Crystal record: AgNiSbCl (R3m)

AgNiSbCl was modelled from AgNiPBr (R3m; itself made from AgCrSe2 by substitution) by replacing Br by Cl, then replacing P by Sb.

PBEsol: plane-wave DFT (VASP), gave the structure
SevenNet-0: machine-learned potential, relaxed for itself

Computing times, on virtual CPUs of a shared server
Method | k-points | One run
PBEsol (VASP) | 13×13×13 | 2.8 min on 1 CPU
r2SCAN+rVV10 (VASP) | 13×13×13 | 5.3 min on 4 CPUs
SevenNet-0 | n/a | under 1 s on 1 CPU
One run is the wall time to compute the 4-atom cell from scratch, at fixed geometry with those k-points, plus any analysis of its bands, orbitals and charges, which differs between methods.

A machine-learned potential finds that this structure, once disturbed, distorts and gains at least 48 meV per atom. The density of states is a broadened average over interpolated bands, and can be 20% or more from the value at the Fermi level itself. The properties listed below are for a state with no moment on Ni. The Fermi velocity is from interpolated bands, which at times puts it 10 to 20% too low.

The crystal is trigonal (R3m). Its primitive cell in JSON:
{"lattice_angstrom": [[-3.4181, 0.0, 0.0], [1.709, -2.9601, 0.0], [1.709, 0.9867, 7.6519]], "species": ["Sb", "Ni", "Cl", "Ag"], "fractional": [[0.4645, 0.7323, 0.1968], [0.9992, 0.9996, 0.9987], [0.5326, 0.2663, 0.7989], [0.6921, 0.846, 0.5381]]}

At 0 K, SevenNet-0 finds it unstable against strain.

Property | Method and value
Formation energy (eV/atom) | PBEsol gives −0.097, SevenNet-0 gives −0.162
Volume per atom (Å³) | PBEsol gives 19.36, SevenNet-0 gives 20.45
Density of states at E_F (states/eV per atom) | PBEsol gives 0.56
Mean Fermi velocity (10⁵ m/s) | PBEsol gives 3.4

It has no band gap in PBEsol.